Hg2PI (P3m1)

This crystal was derived from Cd2PI (P3m1; itself made from ZnS by substitution) by replacing Cd by Hg.

Method
We optimised the atoms and lattice with plane-wave PBE+D3(BJ) in VASP, keeping the symmetry.

Computing times, on virtual CPUs of a shared server
Method | k-points | One run
PBE+D3(BJ) (VASP) | 10×10×5 | not given
r2SCAN (GPAW) | 10×10×5 | 2.4 min on 4 CPUs
One run is the wall time to compute the 4-atom cell from scratch, at fixed geometry with those k-points, plus any analysis of its bands, orbitals and charges, which differs between methods.

The density of states is a broadened average over interpolated bands, and can be 20% or more from the value at the Fermi level itself. The formation energy's elemental references include the I2 molecule and orthorhombic P.

Properties
Property | PBE+D3(BJ)
Formation energy (eV/atom) | −0.085
Volume per atom (Å³) | 31.85
Density of states at E_F (states/eV per atom) | 0.07
Highest phonon at Γ (cm⁻¹) | 290

It has no band gap in PBE+D3(BJ).

Stability
At 0 K, PBE+D3(BJ) finds no imaginary vibration at the zone centre, though local-orbital LDA in the program SIESTA finds almost no stiffness against one strain.

Structure
data_Hg2PI
_symmetry_space_group_name_H-M 'P3m1'
_symmetry_Int_Tables_number 156
_cell_length_a 4.371
_cell_length_b 4.371
_cell_length_c 7.699
_cell_angle_alpha 90
_cell_angle_beta 90
_cell_angle_gamma 120
loop_
_atom_site_label
_atom_site_fract_x
_atom_site_fract_y
_atom_site_fract_z
P1 0.3333 0.6667 0.396
Hg1 0.3333 0.6667 0.0786
Hg2 0.6667 0.3333 0.4192
I1 0.6667 0.3333 0.8562